Relaxed structures: ZrSnTe4

A uniaxial stress strained ZrSnTe4 along [001]. Positive strain is tensile. Indices refer to the conventional cell of the ordered crystal (P2/m). On the hexagonal axes of the simpler crystal in which Zr and Sn aren't told apart, [001] is of the type <10-10>. The atoms and the rest of the lattice relaxed, so that the only stress is the imposed one.

ZrSnTe4 (P2/m), +1% uniaxial strain along [001], relaxed in PBE+D3(BJ) (VASP):
{"group": "P2/m", "cell": {"a": 6.313, "b": 3.914, "c": 7.424, "beta": 90.71}, "sites": [["Sn", "1a", 0, 0, 0], ["Te", "2m", 0.2774, 0, 0.3408], ["Te", "2n", 0.2755, 0.5, 0.8164], ["Zr", "1f", 0, 0.5, 0.5]]}

ZrSnTe4 (P2/m), +2% uniaxial strain along [001], relaxed in PBE+D3(BJ) (VASP):
{"group": "P2/m", "cell": {"a": 6.286, "b": 3.905, "c": 7.498, "beta": 90.81}, "sites": [["Sn", "1a", 0, 0, 0], ["Te", "2m", 0.277, 0, 0.3399], ["Te", "2n", 0.2754, 0.5, 0.8153], ["Zr", "1f", 0, 0.5, 0.5]]}

ZrSnTe4 (P2/m), +3% uniaxial strain along [001], relaxed in PBE+D3(BJ) (VASP):
{"group": "P2/m", "cell": {"a": 6.259, "b": 3.897, "c": 7.571, "beta": 90.94}, "sites": [["Sn", "1a", 0, 0, 0], ["Te", "2m", 0.2766, 0, 0.3394], ["Te", "2n", 0.2754, 0.5, 0.8144], ["Zr", "1f", 0, 0.5, 0.5]]}

ZrSnTe4 (P2/m), +3% uniaxial strain along [001], other dimensions held, relaxed in PBE+D3(BJ) (VASP):
{"group": "P2/m", "cell": {"a": 6.346, "b": 3.921, "c": 7.571, "beta": 90.67}, "sites": [["Sn", "1a", 0, 0, 0], ["Te", "2m", 0.2733, 0, 0.3393], ["Te", "2n", 0.2717, 0.5, 0.8142], ["Zr", "1f", 0, 0.5, 0.5]]}
